Relaxed structures: AgInSb

In AgInSb, every Ag atom was replaced by Cu or Pd. Each began in the structure of AgInSb, and the atoms and the lattice relaxed within its symmetry.

AgInSb (Fmmm), relaxed in SG4 (VASP):
{"group": "Fmmm", "cell": {"a": 5.577, "b": 9.688, "c": 10.063}, "sites": [["Ag", "8f", 0.25, 0.25, 0.25], ["In", "8h", 0, 0.1566, 0.5], ["Sb", "8i", 0, 0, 0.1492]]}

AgInSb (Fmmm), relaxed in r2SCAN (our DFT code) (doubtful: it relaxed to a cell whose proportions differ from the given one's by over 8%):
{"group": "Fmmm", "cell": {"a": 5.916, "b": 9.272, "c": 10.561}, "sites": [["Ag", "8f", 0.25, 0.25, 0.25], ["In", "8h", 0, 0.1602, 0.5], ["Sb", "8i", 0, 0, 0.1387]]}

AgInSb (Fmmm), relaxed in vdW-DF-C09 (SIESTA):
{"group": "Fmmm", "cell": {"a": 5.675, "b": 9.797, "c": 10.22}, "sites": [["Ag", "8f", 0.25, 0.25, 0.25], ["In", "8h", 0, 0.1569, 0.5], ["Sb", "8i", 0, 0, 0.1487]]}

CuInSb (Fmmm), unstable to distortion according to a learned potential, relaxed in SG4 (VASP):
{"group": "Fmmm", "cell": {"a": 5.314, "b": 9.271, "c": 9.752}, "sites": [["Cu", "8f", 0.25, 0.25, 0.25], ["In", "8h", 0, 0.1622, 0.5], ["Sb", "8i", 0, 0, 0.1592]]}

CuInSb (Fmmm), unstable to distortion according to a learned potential, relaxed in r2SCAN (our DFT code):
{"group": "Fmmm", "cell": {"a": 5.336, "b": 9.195, "c": 10.213}, "sites": [["Cu", "8f", 0.25, 0.25, 0.25], ["In", "8h", 0, 0.1637, 0.5], ["Sb", "8i", 0, 0, 0.164]]}

CuInSb (Fmmm), unstable to distortion according to a learned potential, relaxed in vdW-DF-C09 (SIESTA):
{"group": "Fmmm", "cell": {"a": 5.354, "b": 9.39, "c": 9.95}, "sites": [["Cu", "8f", 0.25, 0.25, 0.25], ["In", "8h", 0, 0.1626, 0.5], ["Sb", "8i", 0, 0, 0.1588]]}

PdInSb (Fmmm), relaxed in SG4 (VASP):
{"group": "Fmmm", "cell": {"a": 5.687, "b": 9.186, "c": 9.402}, "sites": [["In", "8h", 0, 0.16, 0.5], ["Pd", "8f", 0.25, 0.25, 0.25], ["Sb", "8i", 0, 0, 0.1614]]}

PdInSb (Fmmm), relaxed in r2SCAN (our DFT code):
{"group": "Fmmm", "cell": {"a": 5.804, "b": 9.226, "c": 9.491}, "sites": [["In", "8h", 0, 0.1606, 0.5], ["Pd", "8f", 0.25, 0.25, 0.25], ["Sb", "8i", 0, 0, 0.1616]]}

PdInSb (Fmmm), relaxed in vdW-DF-C09 (SIESTA):
{"group": "Fmmm", "cell": {"a": 5.747, "b": 9.296, "c": 9.498}, "sites": [["In", "8h", 0, 0.1607, 0.5], ["Pd", "8f", 0.25, 0.25, 0.25], ["Sb", "8i", 0, 0, 0.1615]]}

PdInSb (Fmmm), held on the lattice of AgInSb, relaxed in PBEsol (our DFT code):
{"group": "Fmmm", "cell": {"a": 5.588, "b": 9.704, "c": 10.127}, "sites": [["In", "8h", 0, 0.1627, 0.5], ["Pd", "8f", 0.25, 0.25, 0.25], ["Sb", "8i", 0, 0, 0.1643]]}

PdInSb (Fmmm), held on the lattice of AgInSb, relaxed in SG4 (VASP):
{"group": "Fmmm", "cell": {"a": 5.576, "b": 9.688, "c": 10.064}, "sites": [["In", "8h", 0, 0.1624, 0.5], ["Pd", "8f", 0.25, 0.25, 0.25], ["Sb", "8i", 0, 0, 0.1634]]}

PdInSb (Fmmm), held on the lattice of AgInSb, relaxed in r2SCAN (our DFT code) (doubtful: it relaxed to a cell whose proportions differ from the given one's by over 8%):
{"group": "Fmmm", "cell": {"a": 5.915, "b": 9.273, "c": 10.561}, "sites": [["In", "8h", 0, 0.168, 0.5], ["Pd", "8f", 0.25, 0.25, 0.25], ["Sb", "8i", 0, 0, 0.1691]]}

PdInSb (Fmmm), held on the lattice of AgInSb, relaxed in vdW-DF-C09 (SIESTA):
{"group": "Fmmm", "cell": {"a": 5.673, "b": 9.8, "c": 10.221}, "sites": [["In", "8h", 0, 0.1639, 0.5], ["Pd", "8f", 0.25, 0.25, 0.25], ["Sb", "8i", 0, 0, 0.164]]}
